Relaxed structures: Au2AgCuIn2

In Au2AgCuIn2, every Ag atom was replaced by Pd, Sn or Sb. Each began in the structure of Au2AgCuIn2, and the atoms and the lattice relaxed within its symmetry.

Au2AgCuIn2 (P-4m2), relaxed in r2SCAN-L (VASP):
{"group": "P-4m2", "cell": {"a": 4.23, "c": 7.22}, "sites": [["Ag", "1b", 0.5, 0.5, 0], ["Au", "2g", 0, 0.5, 0.2614], ["Cu", "1d", 0, 0, 0.5], ["In", "1a", 0, 0, 0], ["In", "1c", 0.5, 0.5, 0.5]]}

Au2AgCuIn2 (P-4m2), relaxed in r2SCAN+SOC (our DFT code):
{"group": "P-4m2", "cell": {"a": 4.216, "c": 7.041}, "sites": [["Ag", "1b", 0.5, 0.5, 0], ["Au", "2g", 0, 0.5, 0.2617], ["Cu", "1d", 0, 0, 0.5], ["In", "1a", 0, 0, 0], ["In", "1c", 0.5, 0.5, 0.5]]}

Au2AgCuIn2 (P-4m2), relaxed in HSE06 (our DFT code):
{"group": "P-4m2", "cell": {"a": 4.241, "c": 7.116}, "sites": [["Ag", "1b", 0.5, 0.5, 0], ["Au", "2g", 0, 0.5, 0.2605], ["Cu", "1d", 0, 0, 0.5], ["In", "1a", 0, 0, 0], ["In", "1c", 0.5, 0.5, 0.5]]}

Au2PdCuIn2 (P-4m2), unstable to distortion according to a learned potential, relaxed in PBEsol (our DFT code):
{"group": "P-4m2", "cell": {"a": 3.871, "c": 7.851}, "sites": [["Au", "2g", 0, 0.5, 0.2587], ["Cu", "1d", 0, 0, 0.5], ["In", "1a", 0, 0, 0], ["In", "1c", 0.5, 0.5, 0.5], ["Pd", "1b", 0.5, 0.5, 0]]}

Au2PdCuIn2 (P-4m2), unstable to distortion according to a learned potential, relaxed in r2SCAN-L (VASP):
{"group": "P-4m2", "cell": {"a": 3.919, "c": 8.027}, "sites": [["Au", "2g", 0, 0.5, 0.2592], ["Cu", "1d", 0, 0, 0.5], ["In", "1a", 0, 0, 0], ["In", "1c", 0.5, 0.5, 0.5], ["Pd", "1b", 0.5, 0.5, 0]]}

Au2PdCuIn2 (P-4m2), unstable to distortion according to a learned potential, relaxed in r2SCAN+SOC (our DFT code):
{"group": "P-4m2", "cell": {"a": 3.944, "c": 7.706}, "sites": [["Au", "2g", 0, 0.5, 0.2595], ["Cu", "1d", 0, 0, 0.5], ["In", "1a", 0, 0, 0], ["In", "1c", 0.5, 0.5, 0.5], ["Pd", "1b", 0.5, 0.5, 0]]}

Au2PdCuIn2 (P-4m2), unstable to distortion according to a learned potential, relaxed in HSE06 (our DFT code):
{"group": "P-4m2", "cell": {"a": 3.915, "c": 7.948}, "sites": [["Au", "2g", 0, 0.5, 0.2587], ["Cu", "1d", 0, 0, 0.5], ["In", "1a", 0, 0, 0], ["In", "1c", 0.5, 0.5, 0.5], ["Pd", "1b", 0.5, 0.5, 0]]}

Au2SnCuIn2 (P-4m2), relaxed in r2SCAN-L (VASP):
{"group": "P-4m2", "cell": {"a": 4.581, "c": 6.498}, "sites": [["Au", "2g", 0, 0.5, 0.2646], ["Cu", "1d", 0, 0, 0.5], ["In", "1a", 0, 0, 0], ["In", "1c", 0.5, 0.5, 0.5], ["Sn", "1b", 0.5, 0.5, 0]]}

Au2SnCuIn2 (P-4m2), relaxed in r2SCAN+SOC (our DFT code):
{"group": "P-4m2", "cell": {"a": 4.521, "c": 6.423}, "sites": [["Au", "2g", 0, 0.5, 0.2615], ["Cu", "1d", 0, 0, 0.5], ["In", "1a", 0, 0, 0], ["In", "1c", 0.5, 0.5, 0.5], ["Sn", "1b", 0.5, 0.5, 0]]}

Au2SbCuIn2 (P-4m2), unstable to distortion according to a learned potential, relaxed in PBEsol (our DFT code):
{"group": "P-4m2", "cell": {"a": 4.484, "c": 6.553}, "sites": [["Au", "2g", 0, 0.5, 0.2668], ["Cu", "1d", 0, 0, 0.5], ["In", "1a", 0, 0, 0], ["In", "1c", 0.5, 0.5, 0.5], ["Sb", "1b", 0.5, 0.5, 0]]}

Au2SbCuIn2 (P-4m2), unstable to distortion according to a learned potential, relaxed in r2SCAN-L (VASP):
{"group": "P-4m2", "cell": {"a": 4.531, "c": 6.728}, "sites": [["Au", "2g", 0, 0.5, 0.27], ["Cu", "1d", 0, 0, 0.5], ["In", "1a", 0, 0, 0], ["In", "1c", 0.5, 0.5, 0.5], ["Sb", "1b", 0.5, 0.5, 0]]}

Au2SbCuIn2 (P-4m2), unstable to distortion according to a learned potential, relaxed in r2SCAN+SOC (our DFT code):
{"group": "P-4m2", "cell": {"a": 4.5, "c": 6.603}, "sites": [["Au", "2g", 0, 0.5, 0.2672], ["Cu", "1d", 0, 0, 0.5], ["In", "1a", 0, 0, 0], ["In", "1c", 0.5, 0.5, 0.5], ["Sb", "1b", 0.5, 0.5, 0]]}

Au2SbCuIn2 (P-4m2), unstable to distortion according to a learned potential, relaxed in HSE06 (our DFT code):
{"group": "P-4m2", "cell": {"a": 4.51, "c": 6.688}, "sites": [["Au", "2g", 0, 0.5, 0.2647], ["Cu", "1d", 0, 0, 0.5], ["In", "1a", 0, 0, 0], ["In", "1c", 0.5, 0.5, 0.5], ["Sb", "1b", 0.5, 0.5, 0]]}
